Relaxed structures: Cs2Te

In Cs2Te, a fraction x of the Cs atoms was replaced by Rb. Every composition used one cell of 12 atoms with 8 of these sites, and the atoms and the lattice relaxed.

Cs2Te (Pnma), relaxed in r2SCAN (our DFT code):
{"group": "Pnma", "cell": {"a": 9.406, "b": 5.85, "c": 11.607}, "sites": [["Cs", "4c", 0.031, 0.25, 0.8233], ["Cs", "4c", 0.1496, 0.25, 0.428], ["Te", "4c", 0.2449, 0.25, 0.1144]]}

Cs2Te (Pnma), relaxed in SCAN+rVV10 (VASP):
{"group": "Pnma", "cell": {"a": 9.164, "b": 5.832, "c": 11.55}, "sites": [["Cs", "4c", 0.0344, 0.25, 0.8196], ["Cs", "4c", 0.1537, 0.25, 0.4282], ["Te", "4c", 0.2422, 0.25, 0.1139]]}

Cs2Te (Pnma), relaxed in LDA (SIESTA):
{"group": "Pnma", "cell": {"a": 9.06, "b": 5.408, "c": 11.239}, "sites": [["Cs", "4c", 0.0411, 0.25, 0.8261], ["Cs", "4c", 0.1439, 0.25, 0.4313], ["Te", "4c", 0.2435, 0.25, 0.1227]]}

Cs5Rb3Te4 (Pm), relaxed in PBEsol (our DFT code):
{"group": "Pm", "cell": {"a": 9.185, "b": 5.659, "c": 11.154, "beta": 90.03}, "sites": [["Cs", "1a", 0.972, 0, 0.8304], ["Cs", "1b", 0.0298, 0.5, 0.1851], ["Cs", "1b", 0.1492, 0.5, 0.5753], ["Cs", "1b", 0.5285, 0.5, 0.3153], ["Cs", "1b", 0.6506, 0.5, 0.9273], ["Rb", "1a", 0.3535, 0, 0.0724], ["Rb", "1a", 0.4779, 0, 0.6594], ["Rb", "1a", 0.8531, 0, 0.4292], ["Te", "1a", 0.2472, 0, 0.3821], ["Te", "1a", 0.7466, 0, 0.1228], ["Te", "1b", 0.2493, 0.5, 0.8934], ["Te", "1b", 0.7424, 0.5, 0.6072]]}

Cs5Rb3Te4 (Pm), relaxed in SCAN+rVV10 (VASP):
{"group": "Pm", "cell": {"a": 9.096, "b": 5.764, "c": 11.262, "beta": 90.25}, "sites": [["Cs", "1a", 0.03, 0, 0.808], ["Cs", "1a", 0.1554, 0, 0.4238], ["Cs", "1a", 0.5279, 0, 0.6908], ["Cs", "1a", 0.6601, 0, 0.0726], ["Cs", "1b", 0.9717, 0.5, 0.1772], ["Rb", "1b", 0.3482, 0.5, 0.9272], ["Rb", "1b", 0.4746, 0.5, 0.3343], ["Rb", "1b", 0.8471, 0.5, 0.5714], ["Te", "1a", 0.2493, 0, 0.1041], ["Te", "1a", 0.7389, 0, 0.396], ["Te", "1b", 0.248, 0.5, 0.6157], ["Te", "1b", 0.7488, 0.5, 0.8789]]}

Cs3Rb5Te4 (Pm), relaxed in PBEsol (our DFT code):
{"group": "Pm", "cell": {"a": 9.05, "b": 5.603, "c": 11.169, "beta": 90.34}, "sites": [["Cs", "1a", 0.0296, 0, 0.813], ["Cs", "1a", 0.1497, 0, 0.4268], ["Cs", "1a", 0.6493, 0, 0.0753], ["Rb", "1a", 0.5295, 0, 0.68], ["Rb", "1b", 0.3525, 0.5, 0.9292], ["Rb", "1b", 0.477, 0.5, 0.342], ["Rb", "1b", 0.8538, 0.5, 0.5721], ["Rb", "1b", 0.9775, 0.5, 0.1582], ["Te", "1a", 0.2394, 0, 0.1087], ["Te", "1a", 0.7385, 0, 0.3963], ["Te", "1b", 0.2568, 0.5, 0.6208], ["Te", "1b", 0.7464, 0.5, 0.8777]]}

Cs3Rb5Te4 (Pm), relaxed in SCAN+rVV10 (VASP):
{"group": "Pm", "cell": {"a": 8.976, "b": 5.673, "c": 11.31, "beta": 90.47}, "sites": [["Cs", "1a", 0.0308, 0, 0.808], ["Cs", "1a", 0.1571, 0, 0.4273], ["Cs", "1a", 0.6552, 0, 0.0751], ["Rb", "1a", 0.5318, 0, 0.6843], ["Rb", "1b", 0.3474, 0.5, 0.9296], ["Rb", "1b", 0.4739, 0.5, 0.3377], ["Rb", "1b", 0.8498, 0.5, 0.5716], ["Rb", "1b", 0.9736, 0.5, 0.1628], ["Te", "1a", 0.2366, 0, 0.108], ["Te", "1a", 0.7366, 0, 0.3974], ["Te", "1b", 0.2602, 0.5, 0.6207], ["Te", "1b", 0.747, 0.5, 0.8774]]}

Cs3Rb5Te4 (Pm), relaxed in LDA (SIESTA):
{"group": "Pm", "cell": {"a": 8.774, "b": 5.355, "c": 11.026, "beta": 90.31}, "sites": [["Cs", "1a", 0.0379, 0, 0.8161], ["Cs", "1a", 0.1514, 0, 0.4306], ["Cs", "1a", 0.6499, 0, 0.0712], ["Rb", "1a", 0.5379, 0, 0.6778], ["Rb", "1b", 0.3511, 0.5, 0.9323], ["Rb", "1b", 0.466, 0.5, 0.3345], ["Rb", "1b", 0.855, 0.5, 0.569], ["Rb", "1b", 0.9646, 0.5, 0.167], ["Te", "1a", 0.2385, 0, 0.1163], ["Te", "1a", 0.7391, 0, 0.3878], ["Te", "1b", 0.2611, 0.5, 0.6257], ["Te", "1b", 0.7476, 0.5, 0.8717]]}

CsRb7Te4 (Pm), relaxed in PBEsol (our DFT code):
{"group": "Pm", "cell": {"a": 8.962, "b": 5.524, "c": 11.041, "beta": 90.48}, "sites": [["Cs", "1b", 0.1495, 0.5, 0.5719], ["Rb", "1a", 0.3556, 0, 0.0701], ["Rb", "1a", 0.4713, 0, 0.6699], ["Rb", "1a", 0.8497, 0, 0.429], ["Rb", "1a", 0.9725, 0, 0.8341], ["Rb", "1b", 0.0322, 0.5, 0.1751], ["Rb", "1b", 0.5276, 0.5, 0.322], ["Rb", "1b", 0.649, 0.5, 0.9294], ["Te", "1a", 0.2531, 0, 0.3758], ["Te", "1a", 0.7541, 0, 0.1167], ["Te", "1b", 0.2476, 0.5, 0.8906], ["Te", "1b", 0.7379, 0.5, 0.6155]]}

CsRb7Te4 (Pm), relaxed in SCAN+rVV10 (VASP):
{"group": "Pm", "cell": {"a": 8.911, "b": 5.572, "c": 11.158, "beta": 90.59}, "sites": [["Cs", "1b", 0.1546, 0.5, 0.5716], ["Rb", "1a", 0.3513, 0, 0.07], ["Rb", "1a", 0.4676, 0, 0.6746], ["Rb", "1a", 0.8469, 0, 0.4295], ["Rb", "1a", 0.9684, 0, 0.8294], ["Rb", "1b", 0.035, 0.5, 0.1788], ["Rb", "1b", 0.531, 0.5, 0.3175], ["Rb", "1b", 0.6526, 0.5, 0.9298], ["Te", "1a", 0.2555, 0, 0.3752], ["Te", "1a", 0.7555, 0, 0.1166], ["Te", "1b", 0.246, 0.5, 0.8915], ["Te", "1b", 0.7358, 0.5, 0.6156]]}

Rb2Te (Pnma), relaxed in r2SCAN (our DFT code):
{"group": "Pnma", "cell": {"a": 9.076, "b": 5.579, "c": 11.048}, "sites": [["Rb", "4c", 0.0288, 0.25, 0.8248], ["Rb", "4c", 0.1492, 0.25, 0.4284], ["Te", "4c", 0.2486, 0.25, 0.1153]]}

Rb2Te (Pnma), relaxed in SCAN+rVV10 (VASP):
{"group": "Pnma", "cell": {"a": 8.922, "b": 5.542, "c": 10.996}, "sites": [["Rb", "4c", 0.0309, 0.25, 0.822], ["Rb", "4c", 0.1517, 0.25, 0.429], ["Te", "4c", 0.247, 0.25, 0.1156]]}

Rb2Te (Pnma), relaxed in LDA (SIESTA):
{"group": "Pnma", "cell": {"a": 8.701, "b": 5.288, "c": 10.754}, "sites": [["Rb", "4c", 0.0354, 0.25, 0.8248], ["Rb", "4c", 0.1486, 0.25, 0.4311], ["Te", "4c", 0.247, 0.25, 0.1207]]}
